Relaxed structures: Sr2Au4ZnSi3

In Sr2Au4ZnSi3, one Si atom in 9 (5-fold site) was replaced by Al, Ge or Sn. All runs used one cell of 30 atoms, in which the atoms and the lattice relaxed.

Sr2Au4ZnSi3 (C222), relaxed in r2SCAN:
{"group": "C222", "cell": {"a": 6.243, "b": 6.265, "c": 10.278}, "sites": [["Au", "2a", 0, 0, 0], ["Au", "2b", 0, 0.5, 0], ["Au", "4k", 0.25, 0.25, 0.3712], ["Si", "2d", 0, 0, 0.5], ["Si", "4k", 0.25, 0.25, 0.1298], ["Sr", "4k", 0.25, 0.25, 0.7513], ["Zn", "2c", 0, 0.5, 0.5]]}

Sr2Au4ZnSi3 (C222), relaxed in PBEsol:
{"group": "C222", "cell": {"a": 6.189, "b": 6.213, "c": 10.218}, "sites": [["Au", "2a", 0, 0, 0], ["Au", "2b", 0, 0.5, 0], ["Au", "4k", 0.25, 0.25, 0.3706], ["Si", "2d", 0, 0, 0.5], ["Si", "4k", 0.25, 0.25, 0.13], ["Sr", "4k", 0.25, 0.25, 0.7506], ["Zn", "2c", 0, 0.5, 0.5]]}

Sr2Au4ZnSi3 (C222), relaxed in HSE06:
{"group": "C222", "cell": {"a": 6.256, "b": 6.275, "c": 10.299}, "sites": [["Au", "2a", 0, 0, 0], ["Au", "2b", 0, 0.5, 0], ["Au", "4k", 0.25, 0.25, 0.3703], ["Si", "2d", 0, 0, 0.5], ["Si", "4k", 0.25, 0.25, 0.1294], ["Sr", "4k", 0.25, 0.25, 0.7523], ["Zn", "2c", 0, 0.5, 0.5]]}

Al substituting for Si (5-fold site) in Sr2Au4ZnSi3 (C222), 1 in 9, relaxed in r2SCAN:
30
Lattice="4.4406 4.4506 0 -8.8591 4.4285 0 0 0 10.2681" pbc="T T T"
Au -2.279 2.236 0.034
Au -0.01 4.51 0.024
Au -6.573 6.636 0.034
Au -4.402 8.812 0.024
Si -6.642 4.433 1.335
Si -2.209 4.439 1.335
Si 2.224 4.447 1.298
Sr 0.004 2.222 2.525
Sr -4.445 2.23 2.585
Sr -4.407 6.641 2.585
Au -6.656 4.446 3.826
Au -2.196 4.426 3.826
Au 2.224 4.447 3.784
Si -0.015 0.011 5.131
Zn -2.191 2.198 5.127
Zn 2.198 2.245 5.127
Si -4.426 4.436 5.124
Si 0.022 4.433 5.131
Zn -2.206 6.661 5.124
Au -4.418 2.213 6.423
Au -4.434 6.659 6.423
Au 0.004 2.222 6.471
Sr -6.633 4.416 7.69
Sr 2.224 4.447 7.707
Sr -2.218 4.455 7.69
Si -4.438 2.232 8.905
Si -4.414 6.64 8.905
Al 0.004 2.222 9.036
Au -4.426 4.436 10.261
Au -2.206 6.661 10.265

Al substituting for Si (5-fold site) in Sr2Au4ZnSi3 (C222), 1 in 9, relaxed in PBEsol:
30
Lattice="4.4043 4.413 0 -8.7889 4.3933 0 0 0 10.205" pbc="T T T"
Au -2.265 2.219 0.036
Au -0.012 4.477 0.027
Au -6.517 6.58 0.036
Au -4.366 8.736 0.027
Si -6.588 4.395 1.331
Si -2.194 4.404 1.331
Si 2.205 4.41 1.29
Sr 0.003 2.203 2.514
Sr -4.41 2.213 2.577
Sr -4.372 6.587 2.577
Au -6.603 4.41 3.798
Au -2.179 4.39 3.798
Au 2.205 4.41 3.752
Si -0.016 0.01 5.098
Zn -2.178 2.179 5.094
Zn 2.184 2.228 5.094
Si -4.391 4.4 5.094
Si 0.023 4.396 5.098
Zn -2.189 6.606 5.093
Au -4.384 2.193 6.391
Au 0.003 2.203 6.428
Au -4.399 6.607 6.391
Sr -6.582 4.382 7.636
Sr -2.201 4.417 7.636
Sr 2.205 4.41 7.654
Si -4.406 2.216 8.849
Si -4.376 6.583 8.849
Al 0.003 2.203 8.971
Au -4.391 4.4 10.2
Au -2.189 6.606 10.202

Al substituting for Si (5-fold site) in Sr2Au4ZnSi3 (C222), 1 in 9, relaxed in HSE06:
30
Lattice="4.4468 4.4581 0 -8.8755 4.44 0 0 0 10.296" pbc="T T T"
Au -2.298 2.253 0.041
Au -0.022 4.535 0.027
Au -6.571 6.639 0.041
Au -4.4 8.815 0.027
Si -6.652 4.44 1.345
Si -2.217 4.452 1.345
Si 2.226 4.455 1.273
Sr 0.003 2.226 2.512
Sr -4.457 2.241 2.591
Sr -4.412 6.651 2.591
Au -2.195 4.427 3.841
Au -6.675 4.465 3.841
Au 2.226 4.455 3.753
Si -0.029 0.022 5.144
Zn -2.178 2.181 5.139
Zn 2.184 2.271 5.139
Si -4.435 4.446 5.137
Si 0.035 4.43 5.144
Zn -2.211 6.675 5.139
Au -4.416 2.214 6.436
Au -4.454 6.678 6.436
Au 0.003 2.226 6.518
Sr -6.644 4.426 7.713
Sr -2.226 4.466 7.713
Sr 2.226 4.455 7.751
Si -4.45 2.243 8.92
Si -4.42 6.649 8.92
Al 0.003 2.226 9.087
Au -4.435 4.446 10.288
Au -2.211 6.675 10.294

Ge substituting for Si (5-fold site) in Sr2Au4ZnSi3 (C222), 1 in 9, relaxed in r2SCAN:
30
Lattice="4.4458 4.4412 0 -8.8572 4.4068 0 0 0 10.3046" pbc="T T T"
Au -2.274 2.203 0.045
Au 0.013 4.496 0.043
Au -6.572 6.633 0.045
Au -2.2 6.639 0
Au -4.413 8.782 0.043
Si -6.651 4.427 1.337
Si -2.195 4.409 1.337
Si 2.229 4.436 1.341
Sr -4.446 2.217 2.565
Sr 0.006 2.215 2.573
Sr -4.4 6.62 2.565
Au -6.638 4.403 3.827
Au -2.208 4.434 3.827
Au 2.229 4.436 3.822
Zn -2.295 2.21 5.136
Si 0.015 4.485 5.138
Zn -6.55 6.626 5.136
Si -4.415 8.792 5.138
Si -4.423 4.418 5.162
Zn -2.2 6.639 5.169
Au 0.006 2.215 6.285
Au -4.454 2.216 6.516
Au -4.392 6.62 6.516
Sr -6.654 4.429 7.748
Sr -2.192 4.408 7.748
Sr 2.229 4.436 7.743
Ge 0.006 2.215 8.914
Si -4.445 2.222 8.972
Si -4.4 6.614 8.972
Au -4.423 4.418 10.301

Ge substituting for Si (5-fold site) in Sr2Au4ZnSi3 (C222), 1 in 9, relaxed in PBEsol:
30
Lattice="4.4077 4.4046 0 -8.7808 4.37 0 0 0 10.2429" pbc="T T T"
Au -2.247 2.187 0.04
Au -4.385 4.382 0.002
Au 0.013 4.45 0.04
Au -6.523 6.576 0.04
Au -2.181 6.584 0.003
Au -4.374 8.717 0.04
Si -6.591 4.387 1.332
Si -2.178 4.376 1.332
Si 2.21 4.399 1.335
Sr -4.405 2.198 2.557
Sr 0.006 2.197 2.563
Sr -4.364 6.565 2.557
Au -6.584 4.367 3.797
Au -2.186 4.396 3.797
Au 2.21 4.399 3.793
Zn -2.266 2.192 5.105
Si -4.385 4.382 5.128
Si 0.014 4.444 5.108
Zn -6.503 6.571 5.105
Zn -2.181 6.584 5.133
Si -4.376 8.724 5.108
Au 0.006 2.197 6.272
Au -4.413 2.198 6.479
Au -4.356 6.565 6.479
Sr -6.593 4.388 7.694
Sr -2.176 4.375 7.694
Sr 2.21 4.399 7.687
Si -4.405 2.201 8.917
Ge 0.006 2.197 8.86
Si -4.364 6.562 8.917

Ge substituting for Si (5-fold site) in Sr2Au4ZnSi3 (C222), 1 in 9, relaxed in HSE06:
30
Lattice="4.4525 4.4474 0 -8.8759 4.4183 0 0 0 10.3261" pbc="T T T"
Au -2.269 2.204 0.041
Au -4.433 4.428 0.002
Au 0.014 4.495 0.037
Au -6.597 6.652 0.041
Au -2.207 6.652 0.007
Au -4.427 8.808 0.037
Si -6.666 4.44 1.334
Si -2.2 4.416 1.334
Si 2.231 4.443 1.345
Sr -4.454 2.221 2.556
Sr 0.005 2.219 2.575
Sr -4.413 6.635 2.556
Au -6.651 4.411 3.822
Au -2.215 4.446 3.822
Au 2.231 4.443 3.83
Zn -2.317 2.222 5.148
Si 0.007 4.501 5.148
Zn -6.55 6.634 5.148
Si -4.421 8.802 5.148
Si -4.433 4.428 5.172
Zn -2.207 6.652 5.179
Au 0.005 2.219 6.287
Au -4.396 6.632 6.549
Au -0.018 6.672 6.549
Sr -6.666 4.438 7.777
Sr -2.2 4.418 7.777
Sr 2.231 4.443 7.76
Ge 0.005 2.219 8.924
Si -4.452 2.227 9.003
Si -4.414 6.629 9.003

Sn substituting for Si (5-fold site) in Sr2Au4ZnSi3 (C222), 1 in 9, relaxed in r2SCAN:
30
Lattice="4.4958 4.4886 0 -8.9113 4.408 0 0 0 10.3122" pbc="T T T"
Au -2.409 2.225 0.105
Au 0.014 4.655 0.099
Au -6.475 6.644 0.105
Au -4.403 8.703 0.099
Si -6.695 4.442 1.343
Si -2.189 4.428 1.343
Si 2.261 4.475 1.337
Sr 0.013 2.231 2.55
Sr -4.493 2.237 2.606
Sr -4.391 6.633 2.606
Au -6.679 4.413 3.844
Au -2.206 4.456 3.844
Au 2.261 4.475 3.824
Zn -2.317 2.213 5.13
Si 0.038 4.528 5.124
Zn -6.567 6.657 5.13
Si -4.426 8.83 5.124
Si -4.442 4.435 5.157
Zn -2.194 6.679 5.17
Au 0.013 2.231 6.196
Au -4.401 6.656 6.494
Au 0.013 6.702 6.494
Sr -6.669 4.419 7.726
Sr -2.215 4.451 7.726
Sr 2.261 4.475 7.736
Si -4.503 2.254 8.941
Si -4.382 6.615 8.941
Sn 0.013 2.231 8.995
Au -4.442 4.435 10.291
Au -2.194 6.679 10.294

Sn substituting for Si (5-fold site) in Sr2Au4ZnSi3 (C222), 1 in 9, relaxed in PBEsol:
30
Lattice="4.4584 4.4525 0 -8.8381 4.3737 0 0 0 10.2443" pbc="T T T"
Au -2.387 2.213 0.099
Au 0.011 4.614 0.096
Au -6.424 6.587 0.099
Au -4.364 8.639 0.096
Si -6.634 4.401 1.341
Si -2.178 4.399 1.341
Si 2.242 4.439 1.324
Sr 0.013 2.213 2.535
Sr -4.454 2.217 2.597
Sr -4.357 6.583 2.597
Au -6.625 4.382 3.816
Au -2.187 4.418 3.816
Au 2.242 4.439 3.785
Zn -2.29 2.191 5.093
Si -4.406 4.4 5.123
Si 0.039 4.488 5.09
Zn -6.522 6.609 5.093
Zn -2.177 6.626 5.132
Si -4.393 8.765 5.09
Au 0.013 2.213 6.178
Au -4.368 6.604 6.451
Au 0.014 6.648 6.451
Sr -6.614 4.384 7.667
Sr -2.198 4.416 7.667
Sr 2.242 4.439 7.68
Si -4.468 2.238 8.88
Sn 0.013 2.213 8.933
Si -4.344 6.562 8.88
Au -4.406 4.4 10.234
Au -2.177 6.626 10.234

Sn substituting for Si (5-fold site) in Sr2Au4ZnSi3 (C222), 1 in 9, relaxed in HSE06:
30
Lattice="4.5061 4.4976 0 -8.926 4.4112 0 0 0 10.3362" pbc="T T T"
Au -2.406 2.221 0.099
Au 0.022 4.658 0.091
Au -6.491 6.659 0.099
Au -4.413 8.72 0.091
Si -2.188 4.43 1.339
Si -6.709 4.45 1.339
Si 2.267 4.483 1.341
Sr 0.014 2.234 2.548
Sr -4.499 2.237 2.6
Sr -4.398 6.643 2.6
Au -6.69 4.416 3.841
Au -2.208 4.464 3.841
Au 2.267 4.483 3.832
Zn -2.335 2.221 5.147
Si 0.036 4.542 5.135
Zn -6.562 6.659 5.147
Si -4.427 8.836 5.135
Si -4.449 4.44 5.167
Zn -2.196 6.689 5.181
Au 0.014 2.234 6.199
Au -4.399 6.663 6.527
Au 0.008 6.714 6.527
Sr -6.676 4.422 7.759
Sr -2.221 4.458 7.759
Sr 2.267 4.483 7.759
Sn 0.014 2.234 9.006
Si -4.509 2.257 8.973
Si -4.388 6.623 8.973
Au -4.449 4.44 10.325
Au -2.196 6.689 10.331
